Relaxed structures: Pd6BBi2

In Pd6BBi2, every Pd atom was replaced by Ni or Au. Each began in the structure of Pd6BBi2, and the atoms and the lattice relaxed within its symmetry.

Pd6BBi2 (Fm-3m), relaxed in PBEsol (GPAW):
{"group": "Fm-3m", "cell": {"a": 8.35}, "sites": [["B", "4a", 0, 0, 0], ["Bi", "8c", 0.25, 0.25, 0.25], ["Pd", "24e", 0, 0, 0.2526]]}

Pd6BBi2 (Fm-3m), relaxed in rev-vdW-DF2 (VASP):
{"group": "Fm-3m", "cell": {"a": 8.421}, "sites": [["B", "4a", 0, 0, 0], ["Bi", "8c", 0.25, 0.25, 0.25], ["Pd", "24e", 0, 0, 0.2526]]}

Pd6BBi2 (Fm-3m), relaxed in LAK (VASP):
{"group": "Fm-3m", "cell": {"a": 8.662}, "sites": [["B", "4a", 0, 0, 0], ["Bi", "8c", 0.25, 0.25, 0.25], ["Pd", "24e", 0, 0, 0.2472]]}

Pd6BBi2 (Fm-3m), relaxed in TM (VASP):
{"group": "Fm-3m", "cell": {"a": 8.354}, "sites": [["B", "4a", 0, 0, 0], ["Bi", "8c", 0.25, 0.25, 0.25], ["Pd", "24e", 0, 0, 0.2523]]}

Pd6BBi2 (Fm-3m), relaxed in HSE06 (VASP):
{"group": "Fm-3m", "cell": {"a": 8.405}, "sites": [["B", "4a", 0, 0, 0], ["Bi", "8c", 0.25, 0.25, 0.25], ["Pd", "24e", 0, 0, 0.2497]]}

Ni6BBi2 (Fm-3m), relaxed in PBEsol (GPAW):
{"group": "Fm-3m", "cell": {"a": 7.724}, "sites": [["B", "4a", 0, 0, 0], ["Bi", "8c", 0.25, 0.25, 0.25], ["Ni", "24e", 0, 0, 0.2549]]}

Ni6BBi2 (Fm-3m), relaxed in rev-vdW-DF2 (VASP):
{"group": "Fm-3m", "cell": {"a": 7.806}, "sites": [["B", "4a", 0, 0, 0], ["Bi", "8c", 0.25, 0.25, 0.25], ["Ni", "24e", 0, 0, 0.2547]]}

Ni6BBi2 (Fm-3m), relaxed in TM (VASP):
{"group": "Fm-3m", "cell": {"a": 7.72}, "sites": [["B", "4a", 0, 0, 0], ["Bi", "8c", 0.25, 0.25, 0.25], ["Ni", "24e", 0, 0, 0.2546]]}

Au6BBi2 (Fm-3m), relaxed in PBEsol (GPAW):
{"group": "Fm-3m", "cell": {"a": 8.758}, "sites": [["Au", "24e", 0, 0, 0.2578], ["B", "4a", 0, 0, 0], ["Bi", "8c", 0.25, 0.25, 0.25]]}

Au6BBi2 (Fm-3m), relaxed in rev-vdW-DF2 (VASP):
{"group": "Fm-3m", "cell": {"a": 8.817}, "sites": [["Au", "24e", 0, 0, 0.2575], ["B", "4a", 0, 0, 0], ["Bi", "8c", 0.25, 0.25, 0.25]]}

Au6BBi2 (Fm-3m), relaxed in LAK (VASP):
{"group": "Fm-3m", "cell": {"a": 9.08}, "sites": [["Au", "24e", 0, 0, 0.2522], ["B", "4a", 0, 0, 0], ["Bi", "8c", 0.25, 0.25, 0.25]]}

Au6BBi2 (Fm-3m), relaxed in TM (VASP):
{"group": "Fm-3m", "cell": {"a": 8.734}, "sites": [["Au", "24e", 0, 0, 0.2576], ["B", "4a", 0, 0, 0], ["Bi", "8c", 0.25, 0.25, 0.25]]}

Au6BBi2 (Fm-3m), relaxed in HSE06 (VASP):
{"group": "Fm-3m", "cell": {"a": 8.808}, "sites": [["Au", "24e", 0, 0, 0.2567], ["B", "4a", 0, 0, 0], ["Bi", "8c", 0.25, 0.25, 0.25]]}

Au6BBi2 (Fm-3m), held on the lattice of Pd6BBi2, relaxed in r2SCAN (VASP):
{"group": "Fm-3m", "cell": {"a": 8.425}, "sites": [["Au", "24e", 0, 0, 0.2596], ["B", "4a", 0, 0, 0], ["Bi", "8c", 0.25, 0.25, 0.25]]}

Au6BBi2 (Fm-3m), held on the lattice of Pd6BBi2, relaxed in PBEsol (GPAW):
{"group": "Fm-3m", "cell": {"a": 8.35}, "sites": [["Au", "24e", 0, 0, 0.2598], ["B", "4a", 0, 0, 0], ["Bi", "8c", 0.25, 0.25, 0.25]]}

Au6BBi2 (Fm-3m), held on the lattice of Pd6BBi2, relaxed in rev-vdW-DF2 (VASP):
{"group": "Fm-3m", "cell": {"a": 8.421}, "sites": [["Au", "24e", 0, 0, 0.2597], ["B", "4a", 0, 0, 0], ["Bi", "8c", 0.25, 0.25, 0.25]]}

Au6BBi2 (Fm-3m), held on the lattice of Pd6BBi2, relaxed in TM (VASP):
{"group": "Fm-3m", "cell": {"a": 8.354}, "sites": [["Au", "24e", 0, 0, 0.2595], ["B", "4a", 0, 0, 0], ["Bi", "8c", 0.25, 0.25, 0.25]]}
